Relaxed structures: WO3

The crystal structure of WO3 was changed from P6/mmm to P4/nmm or Pm-3m. The composition was held, and the atoms and the lattice relaxed within each structure's symmetry.

WO3 (P6/mmm), relaxed in BLYP (SIESTA):
{"group": "P6/mmm", "cell": {"a": 7.502, "c": 3.856}, "sites": [["O", "3g", 0, 0.5, 0.5], ["O", "6l", 0.2142, 0.4284, 0], ["W", "3f", 0, 0.5, 0]]}

WO3 (P4/nmm), relaxed in PBE (VASP):
{"group": "P4/nmm", "origin": 2, "cell": {"a": 5.366, "c": 3.984}, "sites": [["O", "2c", 0.25, 0.25, 0.5074], ["O", "4d", 0, 0, 0], ["W", "2c", 0.25, 0.25, 0.0633]]}

WO3 (P4/nmm), relaxed in BLYP (SIESTA):
{"group": "P4/nmm", "origin": 2, "cell": {"a": 5.378, "c": 4.051}, "sites": [["O", "2c", 0.25, 0.25, 0.5079], ["O", "4d", 0, 0, 0], ["W", "2c", 0.25, 0.25, 0.0711]]}

WO3 (Pm-3m), relaxed in PBE (VASP):
{"group": "Pm-3m", "cell": {"a": 3.834}, "sites": [["O", "3d", 0, 0, 0.5], ["W", "1a", 0, 0, 0]]}

WO3 (Pm-3m), relaxed in BLYP (SIESTA):
{"group": "Pm-3m", "cell": {"a": 3.855}, "sites": [["O", "3d", 0, 0, 0.5], ["W", "1a", 0, 0, 0]]}
